Crystal record: Sc2CrC2 (C2/m)

This crystal was built from Sc2MnC2 (C2/m) by replacing Mn by Cu, then replacing Cu by Cr.

Structure relaxed by r2SCAN in the program VASP. Also run on that structure: SG4 (VASP). Relaxed separately: PBEsol (VASP) and the machine-learned potential MACE-MPA-0.

Computing times, on virtual CPUs of a shared Intel Xeon server
Method | k-points | One run
r2SCAN (VASP) | 8×8×6 | 3.6 min on 12 CPUs
PBEsol (VASP) | 8×8×6 | 2.8 min on 4 CPUs
SG4 (VASP) | 8×8×6 | 4.3 min on 2 CPUs
MACE-MPA-0 | n/a | under 1 s on 1 CPU
One run is the wall time to compute the 10-atom cell from scratch, at fixed geometry with those k-points, plus any analysis of its bands, orbitals and charges, which differs between methods.

The properties listed below are for a state with no moment on Cr. The formation energy's elemental references include diamond-cubic C. SG4 is a GGA for solids, built on the semiclassical atom's expansion to fourth order. The density of states is a broadened average over interpolated bands, and can be 20% or more from the value at the Fermi level itself.

The crystal is monoclinic (C2/m). Its primitive cell in extended XYZ format, in Å:
10
Lattice="-2.3719 -2.3516 -4.5479 -2.3719 2.3516 -4.5479 6.2428 0 -0.0837" pbc="T T T"
C -0.192 0 -1.657
C 1.691 0 -7.522
C 2.165 0 -4.547
C -0.666 0 -4.632
Sc 1.529 0 -0.273
Sc -0.03 0 -8.906
Sc 4.021 0 -3.003
Sc -2.522 0 -6.177
Cr 0.642 0 -3.307
Cr 0.857 0 -5.872

At 0 K, MACE-MPA-0 finds no imaginary vibration in a supercell of 80 atoms.

Formation energy (eV/atom): r2SCAN gives −0.459, PBEsol gives −0.413, MACE-MPA-0 gives −0.427
Volume per atom (Å³): r2SCAN gives 13.45, PBEsol gives 13.02, MACE-MPA-0 gives 13.47
Bulk modulus (GPa): MACE-MPA-0 gives 121
Density of states within 0.4 eV of E_F (states/eV per atom): r2SCAN gives 0.56, PBEsol gives 0.60, SG4 gives 0.62

It has no band gap in r2SCAN, and the states at the Fermi level are mainly Cr d and Sc d.